Relaxed structures: Zr4TaC4

Films of Zr4TaC4 with (100) faces were cut to different thicknesses. Each has the bulk's composition, and bare surfaces. Indices refer to the conventional cell of the ordered crystal (I4/m). The in-plane lattice was held at the bulk's, and all atoms relaxed.

The (100) surface of Zr4TaC4 (I4/m), 3.6 Å film, relaxed in r2SCAN:
9
Lattice="7.2982 0 0 0 4.7421 0 0 0 16.0275" pbc="T T F"
C 7.267 0 6.508
Zr 7.257 2.371 6.456
Zr 1.584 0 7.982
Zr 5.714 0 8.045
C 1.576 2.371 7.974
Ta 3.649 2.371 8.014
C 5.722 2.371 8.054
C 0.032 0 9.519
Zr 0.041 2.371 9.572

The (100) surface of Zr4TaC4 (I4/m), 3.6 Å film, relaxed in PBEsol:
9
Lattice="7.2503 0 0 0 4.682 0 0 0 16.0275" pbc="T T F"
C 7.225 0 6.522
Zr 7.218 2.341 6.466
Zr 1.583 0 7.988
Zr 5.667 0 8.039
C 1.561 2.341 7.982
Ta 3.625 2.341 8.014
C 5.689 2.341 8.046
C 0.025 0 9.505
Zr 0.032 2.341 9.562

The (100) surface of Zr4TaC4 (I4/m), 7.3 Å film, relaxed in r2SCAN:
18
Lattice="7.2982 0 0 0 4.7421 0 0 0 19.6527" pbc="T T F"
C 0.47 0 6.569
Zr 0.542 2.371 6.596
Zr 5.811 0 7.35
C 5.69 2.371 7.262
Ta 3.766 2.371 8.262
C 1.588 2.371 8.539
Zr 1.438 0 8.659
C 6.61 0 9.444
Zr 6.569 2.371 9.477
Zr 4.378 0 10.176
C 4.337 2.371 10.209
Zr 2.211 2.371 10.994
C 2.061 0 11.113
Ta 7.182 0 11.391
Zr 5.136 2.371 12.303
C 5.258 0 12.39
Zr 3.107 0 13.057
C 3.179 2.371 13.084

The (100) surface of Zr4TaC4 (I4/m), 7.3 Å film, relaxed in PBEsol:
18
Lattice="7.2503 0 0 0 4.682 0 0 0 19.6527" pbc="T T F"
C 0.479 0 6.589
Zr 0.564 2.341 6.623
C 5.667 2.341 7.277
Zr 5.778 0 7.367
Ta 3.735 2.341 8.252
C 1.569 2.341 8.575
Zr 1.427 0 8.684
C 6.561 0 9.451
Zr 6.526 2.341 9.47
Zr 4.35 0 10.182
C 4.315 2.341 10.202
Zr 2.198 2.341 10.968
C 2.057 0 11.078
Ta 7.14 0 11.401
Zr 5.098 2.341 12.286
C 5.209 0 12.376
Zr 3.061 0 13.03
C 3.146 2.341 13.064

The (100) surface of Zr4TaC4 (I4/m), 10.9 Å film, relaxed in r2SCAN:
27
Lattice="7.2982 0 0 0 4.7421 0 0 0 23.2778" pbc="T T F"
C 0.457 0 6.556
Zr 0.562 2.371 6.592
C 5.726 2.371 7.33
Zr 5.835 0 7.385
Ta 3.787 2.371 8.232
C 1.59 2.371 8.513
Zr 1.443 0 8.676
C 6.632 0 9.491
Zr 6.604 2.371 9.533
C 4.391 2.371 10.162
Zr 4.448 0 10.271
C 2.117 0 10.911
Zr 2.24 2.371 10.856
Ta 0 0 11.639
C 5.181 0 12.366
Zr 5.058 2.371 12.422
Zr 2.85 0 13.007
C 2.907 2.371 13.116
Zr 0.695 2.371 13.745
C 0.666 0 13.787
Zr 5.856 0 14.602
C 5.708 2.371 14.765
Ta 3.511 2.371 15.046
Zr 1.463 0 15.892
C 1.572 2.371 15.947
C 6.842 0 16.722
Zr 6.736 2.371 16.686

The (100) surface of Zr4TaC4 (I4/m), 10.9 Å film, relaxed in PBEsol:
27
Lattice="7.2503 0 0 0 4.682 0 0 0 23.2778" pbc="T T F"
C 0.461 0 6.585
Zr 0.572 2.341 6.623
C 5.695 2.341 7.346
Zr 5.793 0 7.411
Ta 3.753 2.341 8.236
C 1.57 2.341 8.548
Zr 1.431 0 8.695
C 6.587 0 9.502
Zr 6.556 2.341 9.534
C 4.36 2.341 10.175
Zr 4.42 0 10.277
C 2.108 0 10.911
Zr 2.225 2.341 10.859
Ta 0 0 11.639
C 5.142 0 12.367
Zr 5.026 2.341 12.419
Zr 2.83 0 13.001
C 2.89 2.341 13.103
Zr 0.694 2.341 13.743
C 0.663 0 13.775
Zr 5.819 0 14.583
C 5.68 2.341 14.729
Ta 3.498 2.341 15.042
Zr 1.457 0 15.867
C 1.555 2.341 15.931
C 6.789 0 16.692
Zr 6.678 2.341 16.655

The (100) surface of Zr4TaC4 (I4/m), 14.5 Å film, relaxed in r2SCAN:
36
Lattice="7.2982 0 0 0 4.7421 0 0 0 26.9029" pbc="T T F"
C 0.461 0 6.55
Zr 0.556 2.371 6.583
C 5.719 2.371 7.301
Zr 5.835 0 7.373
Ta 3.781 2.371 8.206
C 1.6 2.371 8.514
Zr 1.438 0 8.66
C 6.634 0 9.482
Zr 6.592 2.371 9.508
C 4.363 2.371 10.137
Zr 4.439 0 10.253
C 2.135 0 10.936
Zr 2.223 2.371 10.859
Ta 0.017 0 11.584
C 5.172 0 12.335
Zr 5.045 2.371 12.433
Zr 2.862 0 13.024
C 2.954 2.371 13.149
C 0.695 0 13.754
Zr 0.787 2.371 13.879
Zr 5.903 0 14.47
C 5.775 2.371 14.568
Ta 3.632 2.371 15.319
Zr 1.427 0 16.044
C 1.514 2.371 15.967
Zr 6.509 2.371 16.65
C 6.584 0 16.766
Zr 4.355 0 17.394
C 4.313 2.371 17.421
Zr 2.211 2.371 18.243
C 2.049 0 18.389
Ta 7.166 0 18.696
Zr 5.113 2.371 19.53
C 5.228 0 19.602
Zr 3.093 0 20.32
C 3.188 2.371 20.353

The (100) surface of Zr4TaC4 (I4/m), 14.5 Å film, relaxed in PBEsol:
36
Lattice="7.2503 0 0 0 4.682 0 0 0 26.9029" pbc="T T F"
C 0.466 0 6.59
Zr 0.568 2.341 6.627
C 5.69 2.341 7.332
Zr 5.792 0 7.408
Ta 3.743 2.341 8.224
C 1.575 2.341 8.564
Zr 1.424 0 8.696
C 6.585 0 9.505
Zr 6.543 2.341 9.518
C 4.334 2.341 10.16
Zr 4.407 0 10.269
C 2.123 0 10.947
Zr 2.208 2.341 10.875
Ta 0.012 0 11.608
C 5.135 0 12.342
Zr 5.016 2.341 12.432
Zr 2.846 0 13.029
C 2.935 2.341 13.147
C 0.69 0 13.756
Zr 0.779 2.341 13.874
Zr 5.86 0 14.471
C 5.74 2.341 14.561
Ta 3.614 2.341 15.295
Zr 1.417 0 16.028
C 1.503 2.341 15.955
Zr 6.468 2.341 16.633
C 6.541 0 16.743
Zr 4.332 0 17.385
C 4.291 2.341 17.398
Zr 2.201 2.341 18.207
C 2.05 0 18.339
Ta 7.132 0 18.679
Zr 5.083 2.341 19.495
C 5.186 0 19.571
Zr 3.058 0 20.276
C 3.159 2.341 20.313
